Relaxed structures: W3MoS4Se4

The amount of P in W3MoS4Se4 was varied, by putting it in place of one Se atom (site 1 of 2) in cells of 36 and 12 atoms. In each cell the atoms and the lattice relaxed.

W3MoS4Se4 (P-6m2), relaxed in PBE+D3(BJ) (GPAW):
{"group": "P-6m2", "cell": {"a": 3.213, "c": 24.85}, "sites": [["Mo", "1e", "2/3", "1/3", 0], ["S", "2h", "1/3", "2/3", 0.0622], ["S", "2h", "1/3", "2/3", 0.4374], ["Se", "2i", "2/3", "1/3", 0.1806], ["Se", "2i", "2/3", "1/3", 0.3183], ["W", "1f", "2/3", "1/3", 0.5], ["W", "2h", "1/3", "2/3", 0.2495]]}

P substituting for Se (site 1 of 2) in W3MoS4Se4 (P-6m2), 8.33% P, spin-polarized, relaxed in PBE+D3(BJ) (GPAW):
{"group": "P31m", "cell": {"a": 5.564, "c": 24.67}, "sites": [["Mo", "1a", 0, 0, 0.9989], ["Mo", "2b", "1/3", "2/3", 0.999], ["P", "1a", 0, 0, 0.6839], ["S", "3c", 0, 0.666, 0.4394], ["S", "3c", 0, 0.6666, 0.9363], ["S", "3c", 0, 0.6667, 0.0616], ["S", "3c", 0, 0.6687, 0.5655], ["Se", "1a", 0, 0, 0.1809], ["Se", "1a", 0, 0, 0.3196], ["Se", "1a", 0, 0, 0.8176], ["Se", "2b", "1/3", "2/3", 0.1809], ["Se", "2b", "1/3", "2/3", 0.3196], ["Se", "2b", "1/3", "2/3", 0.6788], ["Se", "2b", "1/3", "2/3", 0.8169], ["W", "1a", 0, 0, 0.5022], ["W", "2b", "1/3", "2/3", 0.5026], ["W", "3c", 0, 0.6667, 0.2503], ["W", "3c", 0, 0.6703, 0.7474]]}

P substituting for Se (site 1 of 2) in W3MoS4Se4 (P-6m2), 25% P, spin-polarized, relaxed in PBE+D3(BJ) (GPAW):
12
Lattice="3.2018 0 0 -1.6009 2.7728 0 0 0 24.5171" pbc="T T T"
S 0 1.849 1.505
Se 1.601 0.924 4.442
W 0 1.849 6.156
Se 1.601 0.924 7.869
S 0 1.849 10.818
W 1.601 0.924 12.375
S 0 1.849 13.938
P 1.601 0.924 16.662
W 0 1.849 18.219
Se 1.601 0.924 19.977
S 0 1.849 22.924
Mo 1.601 0.924 24.474
